Relaxed structures: NiAu3

The amount of Pd in NiAu3 was varied, by putting it in place of one Au atom (site 3 of 3) in cells of 40, 16 and 8 atoms. In each cell the atoms and the lattice relaxed.

NiAu3 (I4/mmm), relaxed in r2SCAN (our DFT code):
{"group": "I4/mmm", "cell": {"a": 4.005, "c": 15.752}, "sites": [["Au", "4c", 0, 0.5, 0], ["Au", "4d", 0, 0.5, 0.25], ["Au", "4e", 0, 0, 0.3752], ["Ni", "4e", 0, 0, 0.1261]]}

NiAu3 (I4/mmm), relaxed in PBEsol (our DFT code):
{"group": "I4/mmm", "cell": {"a": 3.962, "c": 15.697}, "sites": [["Au", "4c", 0, 0.5, 0], ["Au", "4d", 0, 0.5, 0.25], ["Au", "4e", 0, 0, 0.3752], ["Ni", "4e", 0, 0, 0.126]]}

NiAu3 (I4/mmm), relaxed in mBEEF (VASP):
{"group": "I4/mmm", "cell": {"a": 3.951, "c": 15.695}, "sites": [["Au", "4c", 0, 0.5, 0], ["Au", "4d", 0, 0.5, 0.25], ["Au", "4e", 0, 0, 0.3753], ["Ni", "4e", 0, 0, 0.1265]]}

NiAu3 (I4/mmm), relaxed in HSE06 (our DFT code):
{"group": "I4/mmm", "cell": {"a": 4.01, "c": 15.747}, "sites": [["Au", "4c", 0, 0.5, 0], ["Au", "4d", 0, 0.5, 0.25], ["Au", "4e", 0, 0, 0.3752], ["Ni", "4e", 0, 0, 0.1262]]}

Pd substituting for Au (site 3 of 3) in NiAu3 (I4/mmm), 3.33% Pd, relaxed in r2SCAN (our DFT code):
{"group": "I4", "cell": {"a": 8.97, "c": 15.646}, "sites": [["Au", "2a", 0, 0, 0.4239], ["Au", "4b", 0, 0.5, 0.0492], ["Au", "4b", 0, 0.5, 0.3008], ["Au", "8c", 0.0982, 0.3003, 0.6751], ["Au", "8c", 0.0986, 0.8013, 0.0521], ["Au", "8c", 0.0992, 0.8008, 0.2983], ["Au", "8c", 0.1005, 0.8, 0.8], ["Au", "8c", 0.1007, 0.2987, 0.925], ["Au", "8c", 0.1011, 0.8004, 0.5496], ["Ni", "2a", 0, 0, 0.6737], ["Ni", "2a", 0, 0, 0.9269], ["Ni", "8c", 0.0998, 0.3, 0.4258], ["Ni", "8c", 0.1, 0.2989, 0.1742], ["Pd", "2a", 0, 0, 0.1756]]}

Pd substituting for Au (site 3 of 3) in NiAu3 (I4/mmm), 3.33% Pd, relaxed in PBEsol (our DFT code):
{"group": "I4", "cell": {"a": 8.859, "c": 15.641}, "sites": [["Au", "2a", 0, 0, 0.4241], ["Au", "4b", 0, 0.5, 0.0494], ["Au", "4b", 0, 0.5, 0.3006], ["Au", "8c", 0.0984, 0.3003, 0.6751], ["Au", "8c", 0.0988, 0.8012, 0.0518], ["Au", "8c", 0.0993, 0.8008, 0.2985], ["Au", "8c", 0.1005, 0.8, 0.8], ["Au", "8c", 0.1006, 0.299, 0.9249], ["Au", "8c", 0.101, 0.8003, 0.5497], ["Ni", "2a", 0, 0, 0.6739], ["Ni", "2a", 0, 0, 0.9266], ["Ni", "8c", 0.0999, 0.2985, 0.1743], ["Ni", "8c", 0.0999, 0.3, 0.4257], ["Pd", "2a", 0, 0, 0.1755]]}

Pd substituting for Au (site 3 of 3) in NiAu3 (I4/mmm), 3.33% Pd, relaxed in HSE06 (our DFT code):
{"group": "I4", "cell": {"a": 8.982, "c": 15.635}, "sites": [["Au", "2a", 0, 0, 0.424], ["Au", "4b", 0, 0.5, 0.0493], ["Au", "4b", 0, 0.5, 0.3006], ["Au", "8c", 0.0987, 0.8014, 0.0518], ["Au", "8c", 0.0988, 0.3003, 0.6751], ["Au", "8c", 0.0993, 0.8008, 0.2985], ["Au", "8c", 0.1004, 0.8, 0.7999], ["Au", "8c", 0.1005, 0.2989, 0.9249], ["Au", "8c", 0.101, 0.8003, 0.5497], ["Ni", "2a", 0, 0, 0.6736], ["Ni", "2a", 0, 0, 0.9268], ["Ni", "8c", 0.0998, 0.3, 0.4259], ["Ni", "8c", 0.1002, 0.2996, 0.1741], ["Pd", "2a", 0, 0, 0.1757]]}

Pd substituting for Au (site 3 of 3) in NiAu3 (I4/mmm), 8.33% Pd, spin-polarized, relaxed in r2SCAN (our DFT code) (doubtful):
16
Lattice="-3.9808 3.9808 0 -3.9771 -3.9771 0 1.9886 1.9886 7.9361" pbc="T T T"
Au -1.989 -1.989 1.982
Ni -3.979 0.002 1.996
Ni 0 0 2.01
Au -1.99 1.99 1.971
Au -1.977 0.002 3.983
Au -3.979 2.003 3.983
Au -0.002 1.977 3.983
Au -2.003 3.979 3.983
Ni -1.989 -1.989 5.943
Ni -1.99 1.99 5.94
Au -3.979 0.002 5.953
Pd 0 0 5.957
Au -1.978 0 7.919
Au -3.981 2.003 7.919
Au 0 1.978 7.919
Au -2.003 3.981 7.919

Pd substituting for Au (site 3 of 3) in NiAu3 (I4/mmm), 8.33% Pd, spin-polarized, relaxed in PBEsol (our DFT code):
16
Lattice="-3.9514 3.9514 0 -3.9502 -3.9502 0 1.9751 1.9751 7.8118" pbc="T T T"
Au -1.976 1.976 1.944
Au -1.975 -1.975 1.953
Ni -3.951 0.001 1.967
Ni 0 0 1.965
Au -1.964 0.001 3.924
Au -3.95 1.987 3.924
Au -0.001 1.964 3.924
Au -1.987 3.95 3.924
Ni -1.975 -1.975 5.848
Ni -1.976 1.976 5.848
Au -3.951 0.001 5.86
Pd 0 0 5.863
Au -1.966 0 7.793
Au -3.951 1.986 7.793
Au 0 1.966 7.793
Au -1.986 3.951 7.793

Pd substituting for Au (site 3 of 3) in NiAu3 (I4/mmm), 16.7% Pd, relaxed in r2SCAN (our DFT code):
8
Lattice="0 -3.9553 0 -3.9553 0 0 1.9777 -1.9777 -7.9004" pbc="T T T"
Au 0 -3.955 -5.93
Ni -1.978 -1.978 -5.914
Au -1.978 -3.955 -3.913
Au 0 -1.978 -3.913
Ni 0 -3.955 -1.986
Pd -1.978 -1.978 -1.97
Au -1.978 -3.955 -0.037
Au 0 -1.978 -0.037

Pd substituting for Au (site 3 of 3) in NiAu3 (I4/mmm), 16.7% Pd, relaxed in PBEsol (our DFT code):
8
Lattice="0 -3.9231 0 -3.9231 0 0 1.9615 -1.9615 -7.8335" pbc="T T T"
Au 0 -3.923 -5.879
Ni -1.962 -1.962 -5.867
Au -1.962 -3.923 -3.882
Au 0 -1.962 -3.882
Ni 0 -3.923 -1.968
Pd -1.962 -1.962 -1.953
Au -1.962 -3.923 -0.035
Au 0 -1.962 -0.035

Pd substituting for Au (site 3 of 3) in NiAu3 (I4/mmm), 16.7% Pd, relaxed in mBEEF (VASP):
8
Lattice="0 -3.9098 0 -3.9098 0 0 1.9549 -1.9549 -7.8679" pbc="T T T"
Au 0 -3.91 -5.907
Ni -1.955 -1.955 -5.879
Au -1.955 -3.91 -3.905
Au 0 -1.955 -3.905
Ni 0 -3.91 -1.988
Pd -1.955 -1.955 -1.961
Au -1.955 -3.91 -0.03
Au 0 -1.955 -0.03

Pd substituting for Au (site 3 of 3) in NiAu3 (I4/mmm), 16.7% Pd, relaxed in HSE06 (our DFT code):
8
Lattice="0 -3.9521 0 -3.9521 0 0 1.9761 -1.9761 -7.9341" pbc="T T T"
Au 0 -3.952 -5.955
Ni -1.976 -1.976 -5.942
Au -1.976 -3.952 -3.936
Au 0 -1.976 -3.936
Ni 0 -3.952 -1.995
Pd -1.976 -1.976 -1.977
Au -1.976 -3.952 -0.032
Au 0 -1.976 -0.032
